Relaxed structures: HfCuGe2

In HfCuGe2, one Hf atom in 8 was replaced by Ti or Y. All runs used one cell of 32 atoms, in which the atoms and the lattice relaxed.

HfCuGe2 (P4/nmm), relaxed in r2SCAN+SOC:
{"group": "P4/nmm", "origin": 2, "cell": {"a": 3.763, "c": 9.105}, "sites": [["Cu", "2a", 0.25, 0.75, 0], ["Ge", "2b", 0.25, 0.75, 0.5], ["Ge", "2c", 0.25, 0.25, 0.8261], ["Hf", "2c", 0.25, 0.25, 0.2632]]}

HfCuGe2 (P4/nmm), relaxed in HSE06:
{"group": "P4/nmm", "origin": 2, "cell": {"a": 3.779, "c": 9.103}, "sites": [["Cu", "2a", 0.25, 0.75, 0], ["Ge", "2b", 0.25, 0.75, 0.5], ["Ge", "2c", 0.25, 0.25, 0.8233], ["Hf", "2c", 0.25, 0.25, 0.2633]]}

HfCuGe2 (P4/nmm), relaxed in HISS:
{"group": "P4/nmm", "origin": 2, "cell": {"a": 3.763, "c": 9.082}, "sites": [["Cu", "2a", 0.25, 0.75, 0], ["Ge", "2b", 0.25, 0.75, 0.5], ["Ge", "2c", 0.25, 0.25, 0.8238], ["Hf", "2c", 0.25, 0.25, 0.2632]]}

Ti substituting for Hf in HfCuGe2 (P4/nmm), 1 in 8, relaxed in r2SCAN:
{"group": "I4mm", "cell": {"a": 7.512, "c": 18.132}, "sites": [["Cu", "8d", 0, 0.2488, 0.9999], ["Cu", "8d", 0, 0.251, 0.5013], ["Ge", "2a", 0, 0, 0.4143], ["Ge", "2a", 0, 0, 0.9119], ["Ge", "4b", 0, 0.5, 0.4129], ["Ge", "8c", 0.2459, 0.2459, 0.0884], ["Ge", "8d", 0, 0.2477, 0.2484], ["Ge", "8d", 0, 0.2504, 0.7495], ["Hf", "2a", 0, 0, 0.6312], ["Hf", "4b", 0, 0.5, 0.131], ["Hf", "8c", 0.2491, 0.2491, 0.3681], ["Ti", "2a", 0, 0, 0.1328]]}

Ti substituting for Hf in HfCuGe2 (P4/nmm), 1 in 8, relaxed in PBEsol:
{"group": "I4mm", "cell": {"a": 7.489, "c": 17.876}, "sites": [["Cu", "8d", 0, 0.2485, 0.9999], ["Cu", "8d", 0, 0.251, 0.5013], ["Ge", "2a", 0, 0, 0.4129], ["Ge", "2a", 0, 0, 0.9104], ["Ge", "4b", 0, 0.5, 0.4115], ["Ge", "8c", 0.2459, 0.2459, 0.0898], ["Ge", "8d", 0, 0.2477, 0.2483], ["Ge", "8d", 0, 0.2505, 0.7495], ["Hf", "2a", 0, 0, 0.6306], ["Hf", "4b", 0, 0.5, 0.1305], ["Hf", "8c", 0.2491, 0.2491, 0.3686], ["Ti", "2a", 0, 0, 0.1324]]}

Ti substituting for Hf in HfCuGe2 (P4/nmm), 1 in 8, relaxed in r2SCAN+SOC:
{"group": "I4mm", "cell": {"a": 7.507, "c": 18.135}, "sites": [["Cu", "8d", 0, 0.2488, 0.9999], ["Cu", "8d", 0, 0.251, 0.5013], ["Ge", "2a", 0, 0, 0.4143], ["Ge", "2a", 0, 0, 0.9119], ["Ge", "4b", 0, 0.5, 0.4129], ["Ge", "8c", 0.2459, 0.2459, 0.0883], ["Ge", "8d", 0, 0.2478, 0.2484], ["Ge", "8d", 0, 0.2504, 0.7495], ["Hf", "2a", 0, 0, 0.6313], ["Hf", "4b", 0, 0.5, 0.1311], ["Hf", "8c", 0.2491, 0.2491, 0.368], ["Ti", "2a", 0, 0, 0.1329]]}

Ti substituting for Hf in HfCuGe2 (P4/nmm), 1 in 8, relaxed in HSE06:
{"group": "I4mm", "cell": {"a": 7.534, "c": 18.134}, "sites": [["Cu", "8d", 0, 0.2483, 0.9998], ["Cu", "8d", 0, 0.2512, 0.5015], ["Ge", "2a", 0, 0, 0.4132], ["Ge", "2a", 0, 0, 0.9103], ["Ge", "4b", 0, 0.5, 0.4115], ["Ge", "8c", 0.2452, 0.2452, 0.09], ["Ge", "8d", 0, 0.2474, 0.2482], ["Ge", "8d", 0, 0.2506, 0.7495], ["Hf", "2a", 0, 0, 0.6315], ["Hf", "4b", 0, 0.5, 0.1311], ["Hf", "8c", 0.2488, 0.2488, 0.3679], ["Ti", "2a", 0, 0, 0.1327]]}

Ti substituting for Hf in HfCuGe2 (P4/nmm), 1 in 8, relaxed in HISS:
{"group": "I4mm", "cell": {"a": 7.5, "c": 18.093}, "sites": [["Cu", "8d", 0, 0.2483, 0.9998], ["Cu", "8d", 0, 0.2513, 0.5016], ["Ge", "2a", 0, 0, 0.4135], ["Ge", "2a", 0, 0, 0.9106], ["Ge", "4b", 0, 0.5, 0.4118], ["Ge", "8c", 0.2449, 0.2449, 0.0898], ["Ge", "8d", 0, 0.2474, 0.2481], ["Ge", "8d", 0, 0.2506, 0.7495], ["Hf", "2a", 0, 0, 0.6315], ["Hf", "4b", 0, 0.5, 0.131], ["Hf", "8c", 0.2486, 0.2486, 0.3679], ["Ti", "2a", 0, 0, 0.1324]]}

Y substituting for Hf in HfCuGe2 (P4/nmm), 1 in 8, relaxed in r2SCAN:
{"group": "I4mm", "cell": {"a": 7.588, "c": 18.256}, "sites": [["Cu", "8d", 0, 0.2477, 0.4973], ["Cu", "8d", 0, 0.2562, 0.0005], ["Ge", "2a", 0, 0, 0.4103], ["Ge", "2a", 0, 0, 0.9174], ["Ge", "4b", 0, 0.5, 0.4121], ["Ge", "8c", 0.2442, 0.2442, 0.5843], ["Ge", "8d", 0, 0.2494, 0.7513], ["Ge", "8d", 0, 0.2548, 0.2523], ["Hf", "2a", 0, 0, 0.632], ["Hf", "4b", 0, 0.5, 0.132], ["Hf", "8c", 0.2482, 0.2482, 0.8699], ["Y", "2a", 0, 0, 0.13]]}

Y substituting for Hf in HfCuGe2 (P4/nmm), 1 in 8, relaxed in PBEsol:
{"group": "I4mm", "cell": {"a": 7.565, "c": 17.969}, "sites": [["Cu", "8d", 0, 0.248, 0.4977], ["Cu", "8d", 0, 0.256, 0.0003], ["Ge", "2a", 0, 0, 0.4092], ["Ge", "2a", 0, 0, 0.9155], ["Ge", "4b", 0, 0.5, 0.4104], ["Ge", "8c", 0.2448, 0.2448, 0.5863], ["Ge", "8d", 0, 0.2492, 0.7511], ["Ge", "8d", 0, 0.2542, 0.2521], ["Hf", "2a", 0, 0, 0.6313], ["Hf", "4b", 0, 0.5, 0.1312], ["Hf", "8c", 0.2482, 0.2482, 0.8704], ["Y", "2a", 0, 0, 0.1292]]}

Y substituting for Hf in HfCuGe2 (P4/nmm), 1 in 8, relaxed in r2SCAN+SOC:
{"group": "I4mm", "cell": {"a": 7.587, "c": 18.245}, "sites": [["Cu", "8d", 0, 0.2477, 0.4972], ["Cu", "8d", 0, 0.2562, 0.0005], ["Ge", "2a", 0, 0, 0.4102], ["Ge", "2a", 0, 0, 0.9174], ["Ge", "4b", 0, 0.5, 0.412], ["Ge", "8c", 0.2441, 0.2441, 0.5844], ["Ge", "8d", 0, 0.2493, 0.7513], ["Ge", "8d", 0, 0.2547, 0.2523], ["Hf", "2a", 0, 0, 0.632], ["Hf", "4b", 0, 0.5, 0.1321], ["Hf", "8c", 0.248, 0.248, 0.8699], ["Y", "2a", 0, 0, 0.13]]}

Y substituting for Hf in HfCuGe2 (P4/nmm), 1 in 8, relaxed in HSE06:
{"group": "I4mm", "cell": {"a": 7.624, "c": 18.204}, "sites": [["Cu", "8d", 0, 0.2478, 0.4976], ["Cu", "8d", 0, 0.2555, 0.0004], ["Ge", "2a", 0, 0, 0.4093], ["Ge", "2a", 0, 0, 0.9153], ["Ge", "4b", 0, 0.5, 0.4107], ["Ge", "8c", 0.2444, 0.2444, 0.5861], ["Ge", "8d", 0, 0.2495, 0.7511], ["Ge", "8d", 0, 0.2545, 0.2522], ["Hf", "2a", 0, 0, 0.6315], ["Hf", "4b", 0, 0.5, 0.1317], ["Hf", "8c", 0.2479, 0.2479, 0.8699], ["Y", "2a", 0, 0, 0.1297]]}

Y substituting for Hf in HfCuGe2 (P4/nmm), 1 in 8, relaxed in HISS:
{"group": "I4mm", "cell": {"a": 7.595, "c": 18.155}, "sites": [["Cu", "8d", 0, 0.2478, 0.4975], ["Cu", "8d", 0, 0.2553, 0.0005], ["Ge", "2a", 0, 0, 0.4096], ["Ge", "2a", 0, 0, 0.9155], ["Ge", "4b", 0, 0.5, 0.4111], ["Ge", "8c", 0.2442, 0.2442, 0.5857], ["Ge", "8d", 0, 0.2496, 0.7511], ["Ge", "8d", 0, 0.2548, 0.2523], ["Hf", "2a", 0, 0, 0.6314], ["Hf", "4b", 0, 0.5, 0.1316], ["Hf", "8c", 0.2479, 0.2479, 0.87], ["Y", "2a", 0, 0, 0.1297]]}
